Crystal record: TiCoCu4 (F-43m)

This crystal was built from ZrCoCu4 (F-43m) by replacing Zr by Ti.

How was it computed?
The geometry is from PBEsol (our DFT code, 420 eV cutoff) under symmetry constraints. Single-point runs followed with MS1 (VASP). Values from the machine-learned potential MACE-MPA-0 follow a separate relaxation.

Computing times, on virtual CPUs of a shared AMD EPYC server
Method | k-points | One run
PBEsol (our DFT code) | 10×10×10 | 42 s on 1 CPU
r2SCAN (VASP) | 10×10×10 | not given
MS1 (VASP) | 10×10×10 | not given
MACE-MPA-0 | n/a | under 1 s on 1 CPU
PBEsol+DMFT (w2dynamics) | 16×16×16 | not given
One run is the wall time to compute the 6-atom cell from scratch, at fixed geometry with those k-points, plus any analysis of its bands, orbitals and charges, which differs between methods. DMFT's k-points and times are for primitive cells, which can have fewer atoms, and one run covers its bands and all the iterations of its loop.

MS1 is a meta-GGA “made simple”, with one fitted parameter. The density of states is a broadened average over interpolated bands, and can be 20% or more from the value at the Fermi level itself. The spins were started parallel, and another order may lie lower.

Where are the atoms?
data_TiCoCu4
_symmetry_space_group_name_H-M 'F-43m'
_symmetry_Int_Tables_number 216
_cell_length_a 6.609
_cell_length_b 6.609
_cell_length_c 6.609
_cell_angle_alpha 90
_cell_angle_beta 90
_cell_angle_gamma 90
loop_
_atom_site_label
_atom_site_fract_x
_atom_site_fract_y
_atom_site_fract_z
Co1 0.25 0.25 0.25
Cu1 0.1246 0.1246 0.6246
Ti1 0 0 0

What is known of its stability?
At 0 K, MACE-MPA-0 finds no imaginary vibration in a supercell of 48 atoms. In PBEsol it is unstable against its elements.

What does the calculation predict?
Formation energy (eV/atom): PBEsol gives 0.028, MACE-MPA-0 gives 0.045
Spin moment per atom (μB): PBEsol gives 0.05, MS1 gives 0.19
Volume per atom (Å³): PBEsol gives 12.03, MACE-MPA-0 gives 12.52
Bulk modulus (GPa): MACE-MPA-0 gives 149
Density of states at E_F (states/eV per atom): PBEsol gives 0.90, MS1 gives 0.65

It has no band gap in PBEsol. The hybrid HSE06 in our DFT code has no result, as its electronic state failed the program's own checks. Dynamical mean-field theory (PBEsol+DMFT in w2dynamics; U = 7.3 eV and J = 0.88 eV on Co d; U = 3.7 eV and J = 0.57 eV on Ti d) describes the paramagnet at 600 K. Such results depend on U and J. The paramagnet is a Fermi liquid. It has a mass enhancement of 1.6 and no large unscreened d moment.